Tetragonal ReMn5Pt2 from first principles

The starting structure is that of Mn3Pt (Pm-3m), with 1/6 of the Mn replaced by Re in one ordered arrangement.

How was it computed?
We optimised the atoms and lattice with plane-wave PBE in VASP, keeping the symmetry. We then ran r2SCAN+rVV10 (our DFT code) and all-electron LDA (FLEUR) on the result. For comparison we relaxed it with the machine-learned potential SevenNet-l3i5.

Computing times, on virtual CPUs of a shared Intel Xeon (Granite Rapids) server
Method | k-points | One run
PBE (VASP) | 9×9×5 | not given
LDA (FLEUR) | 9×9×5 | 9.4 min on 2 CPUs
r2SCAN+rVV10 (our DFT code) | 9×9×5 | not given
SevenNet-l3i5 | n/a | under 1 s on 1 CPU
One run is the wall time to compute the 8-atom cell from scratch, at fixed geometry with those k-points, plus any analysis of its bands, orbitals and charges, which differs between methods.

The density of states is a broadened average over interpolated bands, and can be 20% or more from the value at the Fermi level itself. The formation energy's elemental references include antiferromagnetic fcc Mn. Bulk ReMn5Pt2 was computed with one antiparallel order, which can lower its symmetry. At its relaxed geometry under PBE, the parallel order ends about 165 meV per magnetic atom higher, and no other order was tried.

Where are the atoms?
data_ReMn5Pt2
_symmetry_space_group_name_H-M 'P4/mmm'
_symmetry_Int_Tables_number 123
_cell_length_a 3.775
_cell_length_b 3.775
_cell_length_c 7.358
_cell_angle_alpha 90
_cell_angle_beta 90
_cell_angle_gamma 90
loop_
_atom_site_label
_atom_site_fract_x
_atom_site_fract_y
_atom_site_fract_z
Mn1 0 0.5 0.2475
Mn2 0.5 0.5 0.5
Re1 0.5 0.5 0
Pt1 0 0 0
Pt2 0 0 0.5

What is known of its stability?
At 0 K, SevenNet-l3i5 finds it unstable, with imaginary vibration at the zone centre (down to 113i cm⁻¹).

What does the calculation predict?
Method | Formation energy (eV/atom) | Spin moment per atom (μB) | Volume per atom (Å³) | Density of states at E_F (states/eV per atom)
PBE | −0.158 | 0.39 | 13.11 | 0.78
SevenNet-l3i5 | −0.097 | n/a | 13.68 | n/a
r2SCAN+rVV10 | n/a | 0.89 | n/a | 0.77
LDA | n/a | 0.31 | n/a | 0.77

It has no band gap in PBE, and the states at the Fermi level are mainly Mn d.